Crystal record: MgPb4Se4S (Immm)

This crystal was modelled from MgPb4S5 (Immm; itself made from PbS by substitution) by replacing 80% of the S by Se in an ordered pattern.

The geometry is from PBEsol (our DFT code, 420 eV cutoff) under symmetry constraints. Single-point runs followed with the hybrid HSE06 (VASP). Values from the machine-learned potential PET-MAD-S 1.6 follow a separate relaxation.

Computing times, on virtual CPUs of a shared AMD EPYC server
Method | k-points | One run
PBEsol (our DFT code) | 7×7×7 | 98 s on 1 CPU
r2SCAN (our DFT code) | 7×7×7 | 78 s on 1 CPU
TASK (VASP) | 7×7×7 | not given
PBE0 (VASP) | 4×4×4 | not given
HSE06 (VASP) | 4×4×4 | not given
PET-MAD-S 1.6 | n/a | under 1 s on 1 CPU
One run is the wall time to compute the 10-atom cell from scratch, at fixed geometry with those k-points, plus any analysis of its bands, orbitals and charges, which differs between methods.

A machine-learned potential finds that this structure, once disturbed, distorts and gains at least 9 meV per atom. Spin-orbit coupling is left out of the properties listed below, though the crystal holds Pb. The formation energy's elemental references include the S8 molecule.

The crystal is orthorhombic (Immm). Its primitive cell in extended XYZ format, in Å:
10
Lattice="-4.1488 0 0 0 6.0284 0 2.0744 -3.0142 -10.5746" pbc="T T T"
Mg 0 0 0
S 0 3.014 0
Se 0 3.014 -8.764
Se -2.074 0 -6.316
Se 0 3.014 -4.259
Se -2.074 0 -1.811
Pb 0 0 -8.594
Pb -2.074 3.014 -6.405
Pb 0 0 -4.17
Pb -2.074 3.014 -1.98

At 0 K, PBEsol finds it unstable, with imaginary vibration at the zone centre (down to 138i cm⁻¹).

Property | PBEsol | HSE06 | PET-MAD-S 1.6
Band gap (eV) | 0.32 | 0.82 | n/a
Formation energy (eV/atom) | −0.661 | n/a | −0.818
Volume per atom (Å³) | 26.45 | n/a | 27.36
Bulk modulus (GPa) | 56 | n/a | 50

In PBEsol the gap is indirect; the valence edge is mainly Se p and Pb s; the conduction edge is mainly Pb p. PBE0 typically makes a semiconductor's gap 0.5 eV too wide. The hybrid PBE0 in the program VASP disagrees on the band gap, giving 1.37 eV. TASK in the program VASP disagrees on the band gap, giving 1.37 eV.